Relaxed structures: Cr5P4I4

In Cr5P4I4, one I atom in 8 (3-fold site) was replaced by S, Br or Te. All runs used one cell of 26 atoms, in which the atoms and the lattice relaxed.

S substituting for I (3-fold site) in Cr5P4I4 (P3m1), 1 in 8, spin-polarized, relaxed in PBEsol:
{"group": "P3m1", "cell": {"a": 7.208, "c": 11.874}, "sites": [["Cr", "1c", "2/3", "1/3", 0.0051], ["Cr", "1c", "2/3", "1/3", 0.2253], ["Cr", "1c", "2/3", "1/3", 0.5091], ["Cr", "1c", "2/3", "1/3", 0.7289], ["Cr", "3d", 0.1538, 0.3075, 0.529], ["Cr", "3d", 0.1619, 0.3237, 0.03], ["I", "1a", 0, 0, 0.8733], ["I", "3d", 0.0078, 0.5039, 0.3626], ["I", "3d", 0.0127, 0.5064, 0.8619], ["P", "1b", "1/3", "2/3", 0.1009], ["P", "1b", "1/3", "2/3", 0.5904], ["P", "3d", 0.3534, 0.1767, 0.1146], ["P", "3d", 0.3557, 0.1779, 0.6188], ["S", "1a", 0, 0, 0.4166]]}

Br substituting for I (3-fold site) in Cr5P4I4 (P3m1), 1 in 8, spin-polarized, relaxed in PBEsol:
{"group": "P3m1", "cell": {"a": 7.246, "c": 11.825}, "sites": [["Br", "1a", 0, 0, 0.3952], ["Cr", "1c", "2/3", "1/3", 0.0061], ["Cr", "1c", "2/3", "1/3", 0.2255], ["Cr", "1c", "2/3", "1/3", 0.5078], ["Cr", "1c", "2/3", "1/3", 0.7275], ["Cr", "3d", 0.1614, 0.3228, 0.5315], ["Cr", "3d", 0.1625, 0.3249, 0.031], ["I", "1a", 0, 0, 0.8748], ["I", "3d", 0.0105, 0.5052, 0.3625], ["I", "3d", 0.0118, 0.5059, 0.8628], ["P", "1b", "1/3", "2/3", 0.1024], ["P", "1b", "1/3", "2/3", 0.6002], ["P", "3d", 0.3544, 0.1772, 0.1151], ["P", "3d", 0.3553, 0.1776, 0.6172]]}

Te substituting for I (3-fold site) in Cr5P4I4 (P3m1), 1 in 8, spin-polarized, relaxed in PBEsol:
{"group": "P3m1", "cell": {"a": 7.238, "c": 11.761}, "sites": [["Cr", "1c", "2/3", "1/3", 0.0079], ["Cr", "1c", "2/3", "1/3", 0.2286], ["Cr", "1c", "2/3", "1/3", 0.5084], ["Cr", "1c", "2/3", "1/3", 0.7285], ["Cr", "3d", 0.1564, 0.3128, 0.5291], ["Cr", "3d", 0.1622, 0.3244, 0.0326], ["I", "1a", 0, 0, 0.8752], ["I", "3d", 0.01, 0.505, 0.365], ["I", "3d", 0.0121, 0.5061, 0.8638], ["P", "1b", "1/3", "2/3", 0.1042], ["P", "1b", "1/3", "2/3", 0.5944], ["P", "3d", 0.3532, 0.1766, 0.1182], ["P", "3d", 0.3544, 0.1772, 0.6174], ["Te", "1a", 0, 0, 0.3743]]}
